Crystal record: LiMnBr4 (I-4)

LiMnBr4 was modelled from LiFeCl4 (I-4) by replacing Cl by Br, then replacing Fe by Ni, then replacing Ni by Mn.

Our DFT code relaxed the cell in PBEsol, with our DFT code's soft PAW datasets, plane waves to 420 eV, Gaussian smearing of 0.1 eV. A copy was also relaxed with the hybrid HSE06 (our DFT code) and the machine-learned potential PET-OMat-S.

Computing times, on virtual CPUs of a shared AMD EPYC server
Method | k-points | One run
PBEsol (our DFT code) | 6×6×3 | 87 s on 1 CPU
r2SCAN (our DFT code) | 6×6×3 | 66 s on 2 CPUs
DD-RSH-CAM (our DFT code) | 3×3×2 | 2 min on 2 CPUs
HSE06 (our DFT code) | 6×6×3 | 54 s on 12 CPUs
HSE06 (VASP) | 3×3×2 | not given
PET-OMat-S | n/a | under 1 s on 1 CPU
PBEsol+DMFT (w2dynamics) | 6×6×6 | not given
One run is the wall time to compute the 12-atom cell from scratch, at fixed geometry with those k-points, plus any analysis of its bands, orbitals and charges, which differs between methods. One run of DD-RSH-CAM (our DFT code) leaves out the run for its permittivity. DMFT's k-points and times are for primitive cells, which can have fewer atoms, and one run covers its bands and all the iterations of its loop.

The cell's proportions changed by 49% as it relaxed. The formation energy's elemental references include the Br2 molecule and antiferromagnetic fcc Mn. Bulk LiMnBr4 was computed with one antiparallel order, which can lower its symmetry. At its relaxed geometry under PBEsol, the parallel order ends within 15 meV per magnetic atom, so the true order is left open.

{"space_group": "I-4 (No. 82)", "abc_angstrom": [6.682, 6.682, 7.942], "angles": [90, 90, 90], "sites": [["Li", "2a", 0, 0, 0], ["Br", "8g", 0.2232, 0.2587, 0.1458], ["Mn", "2c", 0, 0.5, 0.25]]}

At 0 K, PBEsol finds almost no stiffness against one strain, though r2SCAN in our DFT code finds no imaginary vibration at the zone centre.

Band gap (eV): PBEsol gives 0.76, HSE06 gives 1.87
Formation energy (eV/atom): PBEsol gives −1.000, HSE06 gives −1.155, PET-OMat-S gives −1.079
Volume per atom (Å³): PBEsol gives 29.55, HSE06 gives 34.26, PET-OMat-S gives 34.65
Harmonic-mean electron mass (m_e): PBEsol gives 1.600

In PBEsol the gap is nearly direct; the valence edge is mainly Br p and Mn d; the conduction edge is mainly Br p and Mn d. The hybrid DD-RSH-CAM in our DFT code disagrees on the band gap, giving 2.52 eV. r2SCAN in our DFT code disagrees on the harmonic-mean electron mass, giving 2.081 m_e. r2SCAN-L in the program VASP has no result, as it failed a test of convergence. Dynamical mean-field theory (PBEsol+DMFT in w2dynamics; U = 6.8 eV and J = 0.76 eV on Mn d; a static U of 3 eV on Br p) describes the paramagnet at 600 K. Such results depend on U and J, and a gap is typically 0.6 eV off. The paramagnet is an insulator, whose states are 38% Mn d just below the gap and 41% just above. It has a gap of about 1.0 eV and unscreened d moments of up to 4.1 μB.